Relaxed structures: PbSi5Ge6

A uniaxial stress strained PbSi5Ge6 along [0001]. Positive strain is tensile. Indices refer to the conventional cell of the ordered crystal (P3m1). The atoms and the rest of the lattice relaxed, so that the only stress is the imposed one.

PbSi5Ge6 (P3m1), relaxed in r2SCAN (VASP):
{"group": "P3m1", "cell": {"a": 3.973, "c": 19.956}, "sites": [["Ge", "1a", 0, 0, 0.0022], ["Ge", "1a", 0, 0, 0.3239], ["Ge", "1a", 0, 0, 0.6819], ["Ge", "1c", "2/3", "1/3", 0.1631], ["Ge", "1c", "2/3", "1/3", 0.4828], ["Ge", "1c", "2/3", "1/3", 0.8417], ["Pb", "1a", 0, 0, 0.5454], ["Si", "1a", 0, 0, 0.2027], ["Si", "1a", 0, 0, 0.881], ["Si", "1c", "2/3", "1/3", 0.0417], ["Si", "1c", "2/3", "1/3", 0.3634], ["Si", "1c", "2/3", "1/3", 0.7203]]}

PbSi5Ge6 (P3m1), -1.5% uniaxial strain along [0001], relaxed in r2SCAN (VASP):
{"group": "P3m1", "cell": {"a": 3.983, "c": 19.653}, "sites": [["Ge", "1a", 0, 0, 0.0024], ["Ge", "1a", 0, 0, 0.3245], ["Ge", "1a", 0, 0, 0.6821], ["Ge", "1c", "2/3", "1/3", 0.1635], ["Ge", "1c", "2/3", "1/3", 0.4836], ["Ge", "1c", "2/3", "1/3", 0.8418], ["Pb", "1a", 0, 0, 0.5453], ["Si", "1a", 0, 0, 0.2024], ["Si", "1a", 0, 0, 0.8804], ["Si", "1c", "2/3", "1/3", 0.0413], ["Si", "1c", "2/3", "1/3", 0.3633], ["Si", "1c", "2/3", "1/3", 0.7196]]}

PbSi5Ge6 (P3m1), -1.5% uniaxial strain along [0001], relaxed in PBE (VASP):
{"group": "P3m1", "cell": {"a": 4.025, "c": 19.871}, "sites": [["Ge", "1a", 0, 0, 0.0026], ["Ge", "1a", 0, 0, 0.324], ["Ge", "1a", 0, 0, 0.6828], ["Ge", "1c", "2/3", "1/3", 0.1634], ["Ge", "1c", "2/3", "1/3", 0.4828], ["Ge", "1c", "2/3", "1/3", 0.8423], ["Pb", "1a", 0, 0, 0.5453], ["Si", "1a", 0, 0, 0.2021], ["Si", "1a", 0, 0, 0.8806], ["Si", "1c", "2/3", "1/3", 0.0413], ["Si", "1c", "2/3", "1/3", 0.3625], ["Si", "1c", "2/3", "1/3", 0.7202]]}

PbSi5Ge6 (P3m1), +1.5% uniaxial strain along [0001], relaxed in r2SCAN (VASP):
{"group": "P3m1", "cell": {"a": 3.964, "c": 20.251}, "sites": [["Ge", "1a", 0, 0, 0.002], ["Ge", "1a", 0, 0, 0.3234], ["Ge", "1a", 0, 0, 0.6818], ["Ge", "1c", "2/3", "1/3", 0.1628], ["Ge", "1c", "2/3", "1/3", 0.482], ["Ge", "1c", "2/3", "1/3", 0.8416], ["Pb", "1a", 0, 0, 0.5453], ["Si", "1a", 0, 0, 0.203], ["Si", "1a", 0, 0, 0.8816], ["Si", "1c", "2/3", "1/3", 0.0422], ["Si", "1c", "2/3", "1/3", 0.3634], ["Si", "1c", "2/3", "1/3", 0.721]]}

PbSi5Ge6 (P3m1), +1.5% uniaxial strain along [0001], relaxed in PBE (VASP):
{"group": "P3m1", "cell": {"a": 4.003, "c": 20.476}, "sites": [["Ge", "1a", 0, 0, 0.0023], ["Ge", "1a", 0, 0, 0.3222], ["Ge", "1a", 0, 0, 0.6836], ["Ge", "1c", "2/3", "1/3", 0.1623], ["Ge", "1c", "2/3", "1/3", 0.4804], ["Ge", "1c", "2/3", "1/3", 0.8427], ["Pb", "1a", 0, 0, 0.546], ["Si", "1a", 0, 0, 0.2021], ["Si", "1a", 0, 0, 0.8822], ["Si", "1c", "2/3", "1/3", 0.042], ["Si", "1c", "2/3", "1/3", 0.3619], ["Si", "1c", "2/3", "1/3", 0.7224]]}

PbSi5Ge6 (P3m1), +3% uniaxial strain along [0001], relaxed in r2SCAN (VASP):
{"group": "P3m1", "cell": {"a": 3.956, "c": 20.55}, "sites": [["Ge", "1a", 0, 0, 0.0019], ["Ge", "1a", 0, 0, 0.3227], ["Ge", "1a", 0, 0, 0.6822], ["Ge", "1c", "2/3", "1/3", 0.1624], ["Ge", "1c", "2/3", "1/3", 0.4811], ["Ge", "1c", "2/3", "1/3", 0.8417], ["Pb", "1a", 0, 0, 0.5454], ["Si", "1a", 0, 0, 0.203], ["Si", "1a", 0, 0, 0.8822], ["Si", "1c", "2/3", "1/3", 0.0425], ["Si", "1c", "2/3", "1/3", 0.3632], ["Si", "1c", "2/3", "1/3", 0.7218]]}

PbSi5Ge6 (P3m1), +3% uniaxial strain along [0001], relaxed in PBE (VASP):
{"group": "P3m1", "cell": {"a": 3.984, "c": 20.778}, "sites": [["Ge", "1a", 0, 0, 0.0024], ["Ge", "1a", 0, 0, 0.3199], ["Ge", "1a", 0, 0, 0.6861], ["Ge", "1c", "2/3", "1/3", 0.1613], ["Ge", "1c", "2/3", "1/3", 0.4771], ["Ge", "1c", "2/3", "1/3", 0.8441], ["Pb", "1a", 0, 0, 0.5468], ["Si", "1a", 0, 0, 0.2013], ["Si", "1a", 0, 0, 0.8838], ["Si", "1c", "2/3", "1/3", 0.0423], ["Si", "1c", "2/3", "1/3", 0.3598], ["Si", "1c", "2/3", "1/3", 0.7251]]}

PbSi5Ge6 (P3m1), +3% uniaxial strain along [0001], other dimensions held, relaxed in r2SCAN (VASP):
{"group": "P3m1", "cell": {"a": 3.974, "c": 20.55}, "sites": [["Ge", "1a", 0, 0, 0.002], ["Ge", "1a", 0, 0, 0.3228], ["Ge", "1a", 0, 0, 0.6821], ["Ge", "1c", "2/3", "1/3", 0.1626], ["Ge", "1c", "2/3", "1/3", 0.4814], ["Ge", "1c", "2/3", "1/3", 0.8417], ["Pb", "1a", 0, 0, 0.5451], ["Si", "1a", 0, 0, 0.203], ["Si", "1a", 0, 0, 0.8821], ["Si", "1c", "2/3", "1/3", 0.0424], ["Si", "1c", "2/3", "1/3", 0.3632], ["Si", "1c", "2/3", "1/3", 0.7216]]}

PbSi5Ge6 (P3m1), +3% uniaxial strain along [0001], other dimensions held, relaxed in PBE (VASP):
{"group": "P3m1", "cell": {"a": 4.015, "c": 20.778}, "sites": [["Ge", "1a", 0, 0, 0.0025], ["Ge", "1a", 0, 0, 0.3206], ["Ge", "1a", 0, 0, 0.6854], ["Ge", "1c", "2/3", "1/3", 0.1617], ["Ge", "1c", "2/3", "1/3", 0.478], ["Ge", "1c", "2/3", "1/3", 0.8438], ["Pb", "1a", 0, 0, 0.5462], ["Si", "1a", 0, 0, 0.2014], ["Si", "1a", 0, 0, 0.8834], ["Si", "1c", "2/3", "1/3", 0.0422], ["Si", "1c", "2/3", "1/3", 0.3604], ["Si", "1c", "2/3", "1/3", 0.7244]]}
